Crystal record: K2LiScCl6 (I4/m)

The starting structure is a calculated one from the Open Quantum Materials Database.

Our DFT code relaxed the cell in HSE06, with our DFT code's soft PAW datasets, plane waves to 420 eV, Gaussian smearing of 0.02 eV. A copy was also relaxed with r2SCAN (our DFT code), the machine-learned potential MACE-MPA-0+D3(BJ) and r2SCAN+rVV10 (our DFT code).

Computing times, on virtual CPUs of a shared AMD EPYC server
Method | k-points | One run
HSE06 (our DFT code) | 5×5×5 | 45 s on 4 CPUs
r2SCAN (our DFT code) | 5×5×5 | 40 s on 1 CPU
r2SCAN+rVV10 (our DFT code) | 5×5×5 | 29 s on 1 CPU
MS0 (VASP) | 5×5×5 | not given
HISS (our DFT code) | 3×3×3 | 49 s on 1 CPU
MACE-MPA-0+D3(BJ) | n/a | under 1 s on 1 CPU
One run is the wall time to compute the 10-atom cell from scratch, at fixed geometry with those k-points, plus any analysis of its bands, orbitals and charges, which differs between methods. Semilocal runs correct the energies, forces and stresses of HISS (our DFT code) for a coarse k-mesh, and a single run's time leaves them out.

Property | Method and value
Band gap (eV) | HSE06 gives 5.51, r2SCAN gives 4.35, r2SCAN+rVV10 gives 4.36
Formation energy (eV/atom) | HSE06 gives −2.193, r2SCAN gives −2.335, MACE-MPA-0+D3(BJ) gives −2.269, r2SCAN+rVV10 gives −2.398
Volume per atom (Å³) | HSE06 gives 25.24, r2SCAN gives 24.76, MACE-MPA-0+D3(BJ) gives 24.40, r2SCAN+rVV10 gives 24.12
Bulk modulus (GPa) | MACE-MPA-0+D3(BJ) gives 28
Shear modulus (GPa) | MACE-MPA-0+D3(BJ) gives 13
Debye temperature from elasticity (K) | MACE-MPA-0+D3(BJ) gives 270
Highest TO phonon at Γ (cm⁻¹) | MACE-MPA-0+D3(BJ) gives 304

In HSE06 the gap is direct.

At 0 K, PBEsol in our DFT code finds no imaginary vibration at the zone centre.

The crystal is tetragonal (I4/m). Its primitive cell in POSCAR format:
K2LiScCl6
1.0
3.5011 -3.5011 -5.1467
-3.5011 3.5011 -5.1467
3.5011 3.5011 5.1467
Li Cl K Sc
1 6 2 1
Direct
0 0 0
0.742 0.742 0
0.258 0.258 0
0.2041 0.304 0.5081
0.7959 0.696 0.4919
0.696 0.2041 0.9002
0.304 0.7959 0.0998
0.75 0.25 0.5
0.25 0.75 0.5
0.5 0.5 0

Li has 6 Cl at 2.56 to 2.66 Å.